Relaxed structures: TaNbC

Biaxial strain was applied to TaNbC in the (0001) plane. Positive strain is tensile. The atoms and the rest of the lattice relaxed, so that the only stress is the imposed one.

TaNbC (P3m1), -1.5% biaxial strain in the (0001) plane, relaxed in PBEsol (VASP):
{"group": "P3m1", "cell": {"a": 3.056, "c": 4.979}, "sites": [["C", "1a", 0, 0, 0.9992], ["Nb", "1b", "1/3", "2/3", 0.2529], ["Ta", "1c", "2/3", "1/3", 0.7479]]}

TaNbC (P3m1), -0.75% biaxial strain in the (0001) plane, relaxed in PBEsol (VASP):
{"group": "P3m1", "cell": {"a": 3.079, "c": 4.957}, "sites": [["C", "1a", 0, 0, 0.9992], ["Nb", "1b", "1/3", "2/3", 0.2525], ["Ta", "1c", "2/3", "1/3", 0.7484]]}

TaNbC (P3m1), +0.75% biaxial strain in the (0001) plane, relaxed in PBEsol (VASP):
{"group": "P3m1", "cell": {"a": 3.126, "c": 4.915}, "sites": [["C", "1a", 0, 0, 0.999], ["Nb", "1b", "1/3", "2/3", 0.2516], ["Ta", "1c", "2/3", "1/3", 0.7494]]}

TaNbC (P3m1), +1.5% biaxial strain in the (0001) plane, relaxed in PBEsol (VASP):
{"group": "P3m1", "cell": {"a": 3.149, "c": 4.895}, "sites": [["C", "1a", 0, 0, 0.999], ["Nb", "1b", "1/3", "2/3", 0.2511], ["Ta", "1c", "2/3", "1/3", 0.7499]]}

TaNbC (P3m1), +1.5% biaxial strain in the (0001) plane, other dimensions held, relaxed in PBEsol (VASP):
{"group": "P3m1", "cell": {"a": 3.149, "c": 4.936}, "sites": [["C", "1a", 0, 0, 0.9989], ["Nb", "1b", "1/3", "2/3", 0.2505], ["Ta", "1c", "2/3", "1/3", 0.7506]]}
